Crystal record: SmSb2O4Br (P4/mmm)

SmSb2O4Br was modelled from SmBi2O4Br (P4/mmm) by replacing Bi by Sb.

How was it computed?
Structure relaxed by PBEsol in a DFT program. Relaxed separately: the hybrid HSE06 and the machine-learned potential MACE-MPA-0.

Computing times, on virtual CPUs of a shared Intel Xeon server
Method | k-points | One run
PBEsol | 10×10×4 | 90 s on 6 CPUs
r2SCAN | 10×10×4 | 85 s on 16 CPUs
HISS | 6×6×3 | 10 min on 8 CPUs
HSE06 | 8×8×3 | 5.4 min on 16 CPUs
MACE-MPA-0 | n/a | 1.6 s on 1 CPU
One run is the wall time to compute the 8-atom cell from scratch, at fixed geometry with those k-points, plus any analysis of its bands, orbitals and charges, which differs between methods.

The formation energy's elemental references include the Br2 molecule. PBEsol: Without U the 4f levels lie too near the Fermi level. HSE06: An open 4f shell can settle in one of several states, which need not be the lowest. HSE06 tends to make a metal's bands too wide and its moments too large, so a GGA is often nearer to measurement. Bulk SmSb2O4Br was computed with parallel spins. At its relaxed geometry under PBEsol, the lower of two antiparallel starts ends within 15 meV per magnetic atom, so the true order is left open.

What does the calculation predict?
Method | Formation energy (eV/atom) | Spin moment per atom (μB) | Volume per atom (Å³) | Bulk modulus (GPa)
PBEsol | −1.921 | 0.62 | 16.21 | 77
HSE06 | n/a | 0.63 | 16.57 | n/a
MACE-MPA-0 | −2.100 | n/a | 16.77 | 89

It has no band gap in PBEsol, and the states at the Fermi level are mainly Sm f. It has none in HSE06 either. r2SCAN in a DFT program disagrees on the band gap, giving 0.28 eV.

What is known of its stability?
At 0 K, PBEsol finds no imaginary vibration at the zone centre.

Where are the atoms?
data_SmSb2O4Br
_symmetry_space_group_name_H-M 'P4/mmm'
_symmetry_Int_Tables_number 123
_cell_length_a 3.802
_cell_length_b 3.802
_cell_length_c 8.974
_cell_angle_alpha 90
_cell_angle_beta 90
_cell_angle_gamma 90
loop_
_atom_site_label
_atom_site_fract_x
_atom_site_fract_y
_atom_site_fract_z
O1 0 0.5 0.1617
Br1 0 0 0.5
Sm1 0 0 0
Sb1 0.5 0.5 0.2771